Relaxed structures: Al6Ge5

In Al6Ge5, one Ge atom in 20 (6-fold site) was replaced by Ag, Cd or Au. All runs used one cell of 44 atoms, in which the atoms and the lattice relaxed.

Ag substituting for Ge (6-fold site) in Al6Ge5 (R-3c), 1 in 20, relaxed in r2SCAN:
{"group": "C2", "cell": {"a": 16.991, "b": 11.334, "c": 10.331, "beta": 117.11}, "sites": [["Ag", "2a", 0, 0.2737, 0], ["Al", "4c", 0.0373, 0.6663, 0.3162], ["Al", "4c", 0.0432, 0.1844, 0.8115], ["Al", "4c", 0.0884, 0.9715, 0.1693], ["Al", "4c", 0.0908, 0.4682, 0.6671], ["Al", "4c", 0.1168, 0.9227, 0.4957], ["Al", "4c", 0.1218, 0.4118, 0.9958], ["Al", "4c", 0.1272, 0.3223, 0.2523], ["Al", "4c", 0.1307, 0.8297, 0.7533], ["Al", "4c", 0.1539, 0.7823, 0.0807], ["Al", "4c", 0.1642, 0.2813, 0.5786], ["Al", "4c", 0.2081, 0.5799, 0.4284], ["Al", "4c", 0.2122, 0.0825, 0.9294], ["Ge", "2b", 0, 0.7742, 0.5], ["Ge", "4c", 0.0523, 0.1249, 0.4467], ["Ge", "4c", 0.053, 0.6155, 0.9472], ["Ge", "4c", 0.0753, 0.45, 0.4042], ["Ge", "4c", 0.0754, 0.9581, 0.9032], ["Ge", "4c", 0.1711, 0.7982, 0.3462], ["Ge", "4c", 0.182, 0.3014, 0.8451], ["Ge", "4c", 0.198, 0.6281, 0.8051], ["Ge", "4c", 0.1998, 0.1252, 0.3065], ["Ge", "4c", 0.2498, 0.4717, 0.2523]]}

Ag substituting for Ge (6-fold site) in Al6Ge5 (R-3c), 1 in 20, relaxed in PBEsol:
{"group": "C2", "cell": {"a": 16.944, "b": 11.293, "c": 10.308, "beta": 117.23}, "sites": [["Ag", "2a", 0, 0.2687, 0], ["Al", "4c", 0.037, 0.6679, 0.3159], ["Al", "4c", 0.044, 0.1849, 0.8124], ["Al", "4c", 0.0878, 0.974, 0.1693], ["Al", "4c", 0.0902, 0.4689, 0.6666], ["Al", "4c", 0.1171, 0.9219, 0.4953], ["Al", "4c", 0.1197, 0.4094, 0.9933], ["Al", "4c", 0.1264, 0.3231, 0.2524], ["Al", "4c", 0.1306, 0.8309, 0.7549], ["Al", "4c", 0.153, 0.7818, 0.0809], ["Al", "4c", 0.1646, 0.2803, 0.5792], ["Al", "4c", 0.2082, 0.5791, 0.4275], ["Al", "4c", 0.2135, 0.0818, 0.9294], ["Ge", "2b", 0, 0.7732, 0.5], ["Ge", "4c", 0.0523, 0.1244, 0.4456], ["Ge", "4c", 0.0531, 0.6142, 0.9467], ["Ge", "4c", 0.0749, 0.4497, 0.4036], ["Ge", "4c", 0.0756, 0.9588, 0.9037], ["Ge", "4c", 0.1714, 0.7989, 0.3463], ["Ge", "4c", 0.1834, 0.3024, 0.8462], ["Ge", "4c", 0.1975, 0.6289, 0.8055], ["Ge", "4c", 0.2004, 0.1264, 0.3077], ["Ge", "4c", 0.2489, 0.4716, 0.2511]]}

Cd substituting for Ge (6-fold site) in Al6Ge5 (R-3c), 1 in 20, relaxed in r2SCAN:
{"group": "C2", "cell": {"a": 17.098, "b": 11.326, "c": 10.314, "beta": 116.79}, "sites": [["Al", "4c", 0.038, 0.6648, 0.3164], ["Al", "4c", 0.0441, 0.1836, 0.8072], ["Al", "4c", 0.0884, 0.9724, 0.1702], ["Al", "4c", 0.0906, 0.4659, 0.6667], ["Al", "4c", 0.1141, 0.9214, 0.4939], ["Al", "4c", 0.1297, 0.8268, 0.7537], ["Al", "4c", 0.1309, 0.4187, 0.0025], ["Al", "4c", 0.1352, 0.3258, 0.2564], ["Al", "4c", 0.1537, 0.7829, 0.0812], ["Al", "4c", 0.1653, 0.2808, 0.5789], ["Al", "4c", 0.2068, 0.5784, 0.4283], ["Al", "4c", 0.2102, 0.0825, 0.9305], ["Cd", "2a", 0, 0.281, 0], ["Ge", "2b", 0, 0.7718, 0.5], ["Ge", "4c", 0.0529, 0.1255, 0.4484], ["Ge", "4c", 0.0532, 0.6161, 0.9476], ["Ge", "4c", 0.0738, 0.4473, 0.4017], ["Ge", "4c", 0.0742, 0.9572, 0.9023], ["Ge", "4c", 0.1712, 0.7982, 0.347], ["Ge", "4c", 0.1834, 0.3013, 0.8472], ["Ge", "4c", 0.1977, 0.6254, 0.8037], ["Ge", "4c", 0.2005, 0.1243, 0.3088], ["Ge", "4c", 0.2448, 0.9741, 0.743]]}

Cd substituting for Ge (6-fold site) in Al6Ge5 (R-3c), 1 in 20, relaxed in PBEsol:
{"group": "C2", "cell": {"a": 17.058, "b": 11.277, "c": 10.285, "beta": 116.88}, "sites": [["Al", "4c", 0.0376, 0.6654, 0.3158], ["Al", "4c", 0.0443, 0.1867, 0.807], ["Al", "4c", 0.0877, 0.9748, 0.1699], ["Al", "4c", 0.0902, 0.4663, 0.6658], ["Al", "4c", 0.1137, 0.9201, 0.4929], ["Al", "4c", 0.1293, 0.8278, 0.7553], ["Al", "4c", 0.1301, 0.4166, 0.0014], ["Al", "4c", 0.1359, 0.3266, 0.2571], ["Al", "4c", 0.1525, 0.7827, 0.0805], ["Al", "4c", 0.1663, 0.2793, 0.5798], ["Al", "4c", 0.2063, 0.5767, 0.4268], ["Al", "4c", 0.2108, 0.0826, 0.9307], ["Cd", "2a", 0, 0.2774, 0], ["Ge", "2b", 0, 0.7696, 0.5], ["Ge", "4c", 0.0532, 0.1249, 0.4478], ["Ge", "4c", 0.0535, 0.6144, 0.9473], ["Ge", "4c", 0.0728, 0.4455, 0.4], ["Ge", "4c", 0.0742, 0.9588, 0.9022], ["Ge", "4c", 0.171, 0.7985, 0.3468], ["Ge", "4c", 0.1852, 0.3027, 0.8482], ["Ge", "4c", 0.1973, 0.6261, 0.8037], ["Ge", "4c", 0.2012, 0.1246, 0.3108], ["Ge", "4c", 0.2444, 0.9754, 0.7433]]}

Au substituting for Ge (6-fold site) in Al6Ge5 (R-3c), 1 in 20, relaxed in r2SCAN:
{"group": "C2", "cell": {"a": 16.987, "b": 11.346, "c": 10.31, "beta": 117.1}, "sites": [["Al", "4c", 0.0374, 0.6665, 0.3168], ["Al", "4c", 0.0428, 0.1831, 0.8176], ["Al", "4c", 0.0887, 0.9706, 0.1696], ["Al", "4c", 0.0905, 0.4679, 0.6665], ["Al", "4c", 0.117, 0.9239, 0.4958], ["Al", "4c", 0.1211, 0.4133, 0.9937], ["Al", "4c", 0.1273, 0.3211, 0.2517], ["Al", "4c", 0.1309, 0.8293, 0.7535], ["Al", "4c", 0.1551, 0.7824, 0.082], ["Al", "4c", 0.1637, 0.2807, 0.578], ["Al", "4c", 0.208, 0.5797, 0.4277], ["Al", "4c", 0.2119, 0.0822, 0.9292], ["Au", "2a", 0, 0.2813, 0], ["Ge", "2b", 0, 0.7752, 0.5], ["Ge", "4c", 0.0511, 0.1256, 0.4439], ["Ge", "4c", 0.0531, 0.6172, 0.9473], ["Ge", "4c", 0.0755, 0.9569, 0.9035], ["Ge", "4c", 0.0755, 0.45, 0.4038], ["Ge", "4c", 0.1715, 0.7981, 0.3471], ["Ge", "4c", 0.1809, 0.3004, 0.8442], ["Ge", "4c", 0.1977, 0.6277, 0.805], ["Ge", "4c", 0.2001, 0.1244, 0.3069], ["Ge", "4c", 0.2491, 0.4707, 0.2511]]}

Au substituting for Ge (6-fold site) in Al6Ge5 (R-3c), 1 in 20, relaxed in PBEsol:
{"group": "C2", "cell": {"a": 16.943, "b": 11.309, "c": 10.284, "beta": 117.16}, "sites": [["Al", "4c", 0.0371, 0.6679, 0.3164], ["Al", "4c", 0.0434, 0.183, 0.8192], ["Al", "4c", 0.088, 0.973, 0.1694], ["Al", "4c", 0.0899, 0.4684, 0.6656], ["Al", "4c", 0.1168, 0.9236, 0.4951], ["Al", "4c", 0.1201, 0.4123, 0.9917], ["Al", "4c", 0.1271, 0.3219, 0.2518], ["Al", "4c", 0.1307, 0.8299, 0.7549], ["Al", "4c", 0.1548, 0.782, 0.0827], ["Al", "4c", 0.1641, 0.2796, 0.5778], ["Al", "4c", 0.2079, 0.5787, 0.4266], ["Al", "4c", 0.2128, 0.0813, 0.9292], ["Au", "2a", 0, 0.2792, 0], ["Ge", "2b", 0, 0.7742, 0.5], ["Ge", "4c", 0.0507, 0.1254, 0.4422], ["Ge", "4c", 0.0534, 0.6165, 0.947], ["Ge", "4c", 0.0749, 0.4494, 0.4025], ["Ge", "4c", 0.0756, 0.957, 0.9038], ["Ge", "4c", 0.1717, 0.7987, 0.3474], ["Ge", "4c", 0.1816, 0.3008, 0.8444], ["Ge", "4c", 0.1974, 0.6281, 0.8054], ["Ge", "4c", 0.2007, 0.1252, 0.3084], ["Ge", "4c", 0.2487, 0.4705, 0.2505]]}
